Relaxed structures: ThTl2F6

In ThTl2F6, a fraction x of the Tl atoms was replaced by In. Every composition used one cell of 9 atoms with 2 of these sites, and the atoms and the lattice relaxed.

ThTl2F6 (P-62m), relaxed in SCAN+rVV10 (VASP):
{"group": "P-62m", "cell": {"a": 6.803, "c": 3.81}, "sites": [["F", "3f", 0, 0.2205, 0], ["F", "3g", 0, 0.6633, 0.5], ["Th", "1b", 0, 0, 0.5], ["Tl", "2c", "1/3", "2/3", 0]]}

ThTlInF6 (P-6), relaxed in PBEsol (our DFT code):
{"group": "P-6", "cell": {"a": 6.813, "c": 3.814}, "sites": [["F", "3j", 0.4421, 0.1156, 0], ["F", "3k", 0.0029, 0.6638, 0.5], ["In", "1a", 0, 0, 0], ["Th", "1f", "2/3", "1/3", 0.5], ["Tl", "1c", "1/3", "2/3", 0]]}

ThTlInF6 (P-6), relaxed in SCAN+rVV10 (VASP):
{"group": "P-6", "cell": {"a": 6.789, "c": 3.81}, "sites": [["F", "3j", 0.4414, 0.1153, 0], ["F", "3k", 0.0066, 0.6668, 0.5], ["In", "1a", 0, 0, 0], ["Th", "1f", "2/3", "1/3", 0.5], ["Tl", "1c", "1/3", "2/3", 0]]}

ThIn2F6 (P-62m), unstable to distortion according to a learned potential, relaxed in PBEsol (our DFT code):
{"group": "P-62m", "cell": {"a": 6.792, "c": 3.81}, "sites": [["F", "3f", 0, 0.2223, 0], ["F", "3g", 0, 0.6658, 0.5], ["In", "2c", "1/3", "2/3", 0], ["Th", "1b", 0, 0, 0.5]]}

ThIn2F6 (P-62m), unstable to distortion according to a learned potential, relaxed in SCAN+rVV10 (VASP):
{"group": "P-62m", "cell": {"a": 6.777, "c": 3.808}, "sites": [["F", "3f", 0, 0.2226, 0], ["F", "3g", 0, 0.6629, 0.5], ["In", "2c", "1/3", "2/3", 0], ["Th", "1b", 0, 0, 0.5]]}
